Relaxed structures: Sr2Cu2SSeF2

One point defect at a time was put into Sr2Cu2SSeF2: F vacancy; S-on-Cu antisite; Cu-on-Se antisite. The perfect cell has 32 atoms. Its lattice was held, and the atoms relaxed.

A neutral F vacancy in Sr2Cu2SSeF2 (P4mm), 32-atom cell, spin-polarized, relaxed in r2SCAN:
{"group": "Imm2", "cell": {"a": 7.982, "b": 7.982, "c": 17.543}, "sites": [["Cu", "2a", 0, 0, 0.3416], ["Cu", "2a", 0, 0, 0.8419], ["Cu", "2b", 0, 0.5, 0.3415], ["Cu", "2b", 0, 0.5, 0.8419], ["Cu", "8e", 0.2481, 0.2487, 0.3416], ["F", "2a", 0, 0, 0.0832], ["F", "2a", 0, 0, 0.583], ["F", "2b", 0, 0.5, 0.5831], ["F", "8e", 0.249, 0.2512, 0.0831], ["S", "4c", 0.2495, 0.5, 0.4165], ["S", "4c", 0.2496, 0.5, 0.9175], ["Se", "4d", 0, 0.2505, 0.7533], ["Se", "4d", 0, 0.2505, 0.252], ["Sr", "4c", 0.2476, 0, 0.6666], ["Sr", "4c", 0.2497, 0, 0.1657], ["Sr", "4d", 0, 0.248, 0.0003], ["Sr", "4d", 0, 0.2497, 0.5011]]}

A neutral F vacancy in Sr2Cu2SSeF2 (P4mm), 32-atom cell, spin-polarized, relaxed in PBEsol:
{"group": "Imm2", "cell": {"a": 7.907, "b": 7.907, "c": 17.316}, "sites": [["Cu", "2a", 0, 0, 0.3416], ["Cu", "2a", 0, 0, 0.8417], ["Cu", "2b", 0, 0.5, 0.3415], ["Cu", "2b", 0, 0.5, 0.8421], ["Cu", "8e", 0.2474, 0.2483, 0.3416], ["F", "2a", 0, 0, 0.0831], ["F", "2a", 0, 0, 0.5833], ["F", "2b", 0, 0.5, 0.5832], ["F", "8e", 0.2476, 0.2526, 0.0832], ["S", "4c", 0.2492, 0.5, 0.9179], ["S", "4c", 0.2494, 0.5, 0.4164], ["Se", "4d", 0, 0.2508, 0.7533], ["Se", "4d", 0, 0.251, 0.2513], ["Sr", "4c", 0.2465, 0, 0.6682], ["Sr", "4c", 0.2494, 0, 0.1664], ["Sr", "4d", 0, 0.247, 0.9988], ["Sr", "4d", 0, 0.2493, 0.5005]]}

A neutral S-on-Cu antisite in Sr2Cu2SSeF2 (P4mm), 32-atom cell, spin-polarized, relaxed in r2SCAN:
32
Lattice="0 7.9822 0 -7.9822 0 0 -3.9911 3.9911 8.7714" pbc="T T T"
Sr -7.893 7.912 0.141
Sr -4.021 7.945 0.073
F -4.042 2.036 1.448
F -2.011 4.03 1.359
F -2.001 7.991 1.433
F -7.957 2.045 1.47
F -6.009 4.05 1.505
F -7.947 5.94 1.516
F -4.047 5.975 1.503
F -5.963 7.989 1.582
Sr -2.035 2.077 2.796
Sr -2.012 6.019 2.799
Sr -5.992 2.073 2.918
Sr -6.001 6.041 3.067
Se -8.126 8.185 4.219
Se -3.967 8.082 4.398
Se -7.987 4.086 4.539
Se -3.982 4.076 4.498
Cu -3.28 6.199 5.71
Cu -8.622 6.242 5.762
Cu -9.976 8.472 5.753
Cu -7.821 9.996 5.93
Cu -9.975 3.931 6.001
Cu -4.068 10.004 5.98
Cu -5.894 3.853 6.071
S -6.572 6.989 6.317
S -9.981 10.021 7.39
S -5.978 9.987 7.369
S -10.007 5.901 7.536
S -5.828 5.585 7.614
Sr -11.958 7.976 8.748
Sr -8.04 8.006 8.761

A neutral S-on-Cu antisite in Sr2Cu2SSeF2 (P4mm), 32-atom cell, spin-polarized, relaxed in PBEsol:
32
Lattice="0 7.9068 0 -7.9068 0 0 -3.9534 3.9534 8.6582" pbc="T T T"
Sr -7.873 3.976 0.004
Sr -3.914 7.907 0.002
Sr -7.82 7.849 0.138
F -3.96 2.022 1.382
F -1.983 4.006 1.357
F -1.979 7.953 1.417
F -7.884 2.032 1.465
F -5.927 4.026 1.505
F -7.881 5.913 1.529
F -3.999 5.964 1.458
F -5.876 7.922 1.546
Sr -2.024 2.069 2.798
Sr -2.026 5.991 2.804
Sr -5.912 2.041 2.876
Sr -5.944 6 3.041
Se -8.089 8.136 4.203
Se -3.916 3.996 4.373
Se -3.973 7.957 4.419
Se -7.909 4.046 4.472
Cu -8.598 6.079 5.703
Cu -3.455 6.016 5.841
Cu -9.932 8.272 5.75
Cu -5.852 3.759 5.897
Cu -9.91 3.857 5.908
Cu -7.84 9.929 5.914
Cu -3.999 9.909 5.933
S -6.593 6.967 6.095
S -5.49 5.617 7.24
S -9.871 9.925 7.3
S -5.911 9.898 7.286
S -9.872 5.87 7.505
Sr -7.937 7.97 8.631

A neutral Cu-on-Se antisite in Sr2Cu2SSeF2 (P4mm), 32-atom cell, spin-polarized, relaxed in r2SCAN:
{"group": "I4mm", "cell": {"a": 7.982, "c": 17.543}, "sites": [["Cu", "2a", 0, 0, 0.2616], ["Cu", "8d", 0, 0.2466, 0.3361], ["Cu", "8d", 0, 0.2487, 0.8432], ["F", "8d", 0, 0.2487, 0.0847], ["F", "8d", 0, 0.2498, 0.5826], ["S", "8c", 0.2489, 0.2489, 0.416], ["Se", "2a", 0, 0, 0.7531], ["Se", "4b", 0, 0.5, 0.2539], ["Sr", "2a", 0, 0, 0.002], ["Sr", "2a", 0, 0, 0.4992], ["Sr", "4b", 0, 0.5, 0.0017], ["Sr", "8c", 0.2485, 0.2485, 0.6666]]}

A neutral Cu-on-Se antisite in Sr2Cu2SSeF2 (P4mm), 32-atom cell, spin-polarized, relaxed in PBEsol:
{"group": "I4mm", "cell": {"a": 7.907, "c": 17.316}, "sites": [["Cu", "2a", 0, 0, 0.2624], ["Cu", "8d", 0, 0.2495, 0.8428], ["Cu", "8d", 0, 0.2503, 0.3378], ["F", "8d", 0, 0.2487, 0.0844], ["F", "8d", 0, 0.2498, 0.5825], ["S", "8c", 0.2488, 0.2488, 0.4156], ["Se", "2a", 0, 0, 0.7529], ["Se", "4b", 0, 0.5, 0.2528], ["Sr", "2a", 0, 0, 0.0011], ["Sr", "2a", 0, 0, 0.4984], ["Sr", "4b", 0, 0.5, 0.0012], ["Sr", "8c", 0.2489, 0.2489, 0.6673]]}
